Relaxed structures: InAl4BAs6

In InAl4BAs6, every As atom was replaced by P or Sb. Each began in the structure of InAl4BAs6, and the atoms and the lattice relaxed within its symmetry.

InAl4BP6 (P3m1), relaxed in PBEsol:
{"group": "P3m1", "cell": {"a": 3.812, "c": 18.847}, "sites": [["Al", "1a", 0, 0, 0.33], ["Al", "1b", "1/3", "2/3", 0.4991], ["Al", "1b", "1/3", "2/3", 0.9923], ["Al", "1c", "2/3", "1/3", 0.1611], ["B", "1a", 0, 0, 0.8354], ["In", "1c", "2/3", "1/3", 0.6758], ["P", "1a", 0, 0, 0.2049], ["P", "1a", 0, 0, 0.7325], ["P", "1b", "1/3", "2/3", 0.3738], ["P", "1b", "1/3", "2/3", 0.8667], ["P", "1c", "2/3", "1/3", 0.0359], ["P", "1c", "2/3", "1/3", 0.5423]]}

InAl4BSb6 (P3m1), relaxed in PBEsol:
{"group": "P3m1", "cell": {"a": 4.292, "c": 21.186}, "sites": [["Al", "1a", 0, 0, 0.3306], ["Al", "1b", "1/3", "2/3", 0.4999], ["Al", "1b", "1/3", "2/3", 0.9927], ["Al", "1c", "2/3", "1/3", 0.1616], ["B", "1a", 0, 0, 0.836], ["In", "1c", "2/3", "1/3", 0.6748], ["Sb", "1a", 0, 0, 0.2052], ["Sb", "1a", 0, 0, 0.7292], ["Sb", "1b", "1/3", "2/3", 0.3743], ["Sb", "1b", "1/3", "2/3", 0.8666], ["Sb", "1c", "2/3", "1/3", 0.0361], ["Sb", "1c", "2/3", "1/3", 0.543]]}

InAl4BP6 (P3m1), held on the lattice of InAl4BAs6, relaxed in r2SCAN:
{"group": "P3m1", "cell": {"a": 3.975, "c": 19.574}, "sites": [["Al", "1a", 0, 0, 0.3303], ["Al", "1b", "1/3", "2/3", 0.4991], ["Al", "1b", "1/3", "2/3", 0.9933], ["Al", "1c", "2/3", "1/3", 0.1617], ["B", "1a", 0, 0, 0.8329], ["In", "1c", "2/3", "1/3", 0.6773], ["P", "1a", 0, 0, 0.2049], ["P", "1a", 0, 0, 0.7315], ["P", "1b", "1/3", "2/3", 0.3735], ["P", "1b", "1/3", "2/3", 0.8676], ["P", "1c", "2/3", "1/3", 0.0362], ["P", "1c", "2/3", "1/3", 0.5417]]}

InAl4BP6 (P3m1), held on the lattice of InAl4BAs6, relaxed in PBEsol:
{"group": "P3m1", "cell": {"a": 3.963, "c": 19.558}, "sites": [["Al", "1a", 0, 0, 0.3304], ["Al", "1b", "1/3", "2/3", 0.4996], ["Al", "1b", "1/3", "2/3", 0.9926], ["Al", "1c", "2/3", "1/3", 0.1615], ["B", "1a", 0, 0, 0.833], ["In", "1c", "2/3", "1/3", 0.6775], ["P", "1a", 0, 0, 0.2049], ["P", "1a", 0, 0, 0.7318], ["P", "1b", "1/3", "2/3", 0.3738], ["P", "1b", "1/3", "2/3", 0.8667], ["P", "1c", "2/3", "1/3", 0.0358], ["P", "1c", "2/3", "1/3", 0.5425]]}
